Relaxed structures: BaAg2GaSn

The amount of Mg in BaAg2GaSn was varied, by putting it in place of one Sn atom in cells of 40 and 20 atoms. In each cell the atoms and the lattice relaxed.

BaAg2GaSn (P4/nmm), relaxed in PBEsol:
{"group": "P4/nmm", "origin": 2, "cell": {"a": 4.731, "c": 10.826}, "sites": [["Ag", "2a", 0.25, 0.75, 0], ["Ag", "2c", 0.25, 0.25, 0.3489], ["Ba", "2c", 0.25, 0.25, 0.7612], ["Ga", "2c", 0.25, 0.25, 0.1066], ["Sn", "2b", 0.25, 0.75, 0.5]]}

BaAg2GaSn (P4/nmm), relaxed in HSE06:
{"group": "P4/nmm", "origin": 2, "cell": {"a": 4.85, "c": 10.863}, "sites": [["Ag", "2a", 0.25, 0.75, 0], ["Ag", "2c", 0.25, 0.25, 0.3484], ["Ba", "2c", 0.25, 0.25, 0.7561], ["Ga", "2c", 0.25, 0.25, 0.1008], ["Sn", "2b", 0.25, 0.75, 0.5]]}

Mg substituting for Sn in BaAg2GaSn (P4/nmm), 12.5% Mg, relaxed in r2SCAN:
{"group": "I-4m2", "cell": {"a": 9.536, "c": 22.0}, "sites": [["Ag", "2c", 0, 0.5, 0.25], ["Ag", "2d", 0, 0.5, 0.75], ["Ag", "4e", 0, 0, 0.2513], ["Ag", "8h", 0.2495, 0.2505, 0.25], ["Ag", "8i", 0, 0.2475, 0.9232], ["Ag", "8i", 0, 0.2512, 0.4273], ["Ba", "8i", 0, 0.2495, 0.628], ["Ba", "8i", 0, 0.2543, 0.1314], ["Ga", "8i", 0, 0.2489, 0.305], ["Ga", "8i", 0, 0.2489, 0.8029], ["Mg", "2a", 0, 0, 0], ["Sn", "2b", 0, 0, 0.5], ["Sn", "4f", 0, 0.5, 0.5009], ["Sn", "8g", 0.2415, 0.2415, 0]]}

Mg substituting for Sn in BaAg2GaSn (P4/nmm), 12.5% Mg, relaxed in PBEsol:
{"group": "I-4m2", "cell": {"a": 9.392, "c": 21.833}, "sites": [["Ag", "2c", 0, 0.5, 0.25], ["Ag", "2d", 0, 0.5, 0.75], ["Ag", "4e", 0, 0, 0.2513], ["Ag", "8h", 0.2495, 0.2505, 0.25], ["Ag", "8i", 0, 0.2486, 0.9236], ["Ag", "8i", 0, 0.2509, 0.4272], ["Ba", "8i", 0, 0.2496, 0.6287], ["Ba", "8i", 0, 0.2535, 0.1315], ["Ga", "8i", 0, 0.2489, 0.8043], ["Ga", "8i", 0, 0.2493, 0.3063], ["Mg", "2a", 0, 0, 0], ["Sn", "2b", 0, 0, 0.5], ["Sn", "4f", 0, 0.5, 0.5009], ["Sn", "8g", 0.243, 0.243, 0]]}

Mg substituting for Sn in BaAg2GaSn (P4/nmm), 12.5% Mg, relaxed in HSE06:
{"group": "I-4m2", "cell": {"a": 9.655, "c": 21.836}, "sites": [["Ag", "2c", 0, 0.5, 0.25], ["Ag", "2d", 0, 0.5, 0.75], ["Ag", "4e", 0, 0, 0.2511], ["Ag", "8h", 0.2492, 0.2508, 0.25], ["Ag", "8i", 0, 0.2494, 0.9231], ["Ag", "8i", 0, 0.2509, 0.4273], ["Ba", "8i", 0, 0.2492, 0.6263], ["Ba", "8i", 0, 0.2551, 0.1299], ["Ga", "8i", 0, 0.2487, 0.8009], ["Ga", "8i", 0, 0.2487, 0.3032], ["Mg", "2a", 0, 0, 0], ["Sn", "2b", 0, 0, 0.5], ["Sn", "4f", 0, 0.5, 0.5005], ["Sn", "8g", 0.2417, 0.2417, 0]]}

Mg substituting for Sn in BaAg2GaSn (P4/nmm), 25% Mg, relaxed in r2SCAN:
{"group": "I-42m", "cell": {"a": 6.693, "c": 22.217}, "sites": [["Ag", "4d", 0, 0.5, 0.25], ["Ag", "4e", 0, 0, 0.2502], ["Ag", "8i", 0.2487, 0.2487, 0.926], ["Ba", "8i", 0.2472, 0.2472, 0.6306], ["Ga", "8i", 0.2482, 0.2482, 0.8052], ["Mg", "2a", 0, 0, 0], ["Sn", "2b", 0, 0, 0.5], ["Sn", "4c", 0, 0.5, 0]]}

Mg substituting for Sn in BaAg2GaSn (P4/nmm), 25% Mg, relaxed in PBEsol:
{"group": "I-42m", "cell": {"a": 6.602, "c": 21.991}, "sites": [["Ag", "4d", 0, 0.5, 0.25], ["Ag", "4e", 0, 0, 0.2503], ["Ag", "8i", 0.2497, 0.2497, 0.9261], ["Ba", "8i", 0.248, 0.248, 0.6307], ["Ga", "8i", 0.2484, 0.2484, 0.8064], ["Mg", "2a", 0, 0, 0], ["Sn", "2b", 0, 0, 0.5], ["Sn", "4c", 0, 0.5, 0]]}

Mg substituting for Sn in BaAg2GaSn (P4/nmm), 25% Mg, relaxed in HSE06:
{"group": "I-42m", "cell": {"a": 6.742, "c": 22.261}, "sites": [["Ag", "4d", 0, 0.5, 0.25], ["Ag", "4e", 0, 0, 0.2502], ["Ag", "8i", 0.2496, 0.2496, 0.9261], ["Ba", "8i", 0.2465, 0.2465, 0.6298], ["Ga", "8i", 0.2481, 0.2481, 0.8044], ["Mg", "2a", 0, 0, 0], ["Sn", "2b", 0, 0, 0.5], ["Sn", "4c", 0, 0.5, 0]]}
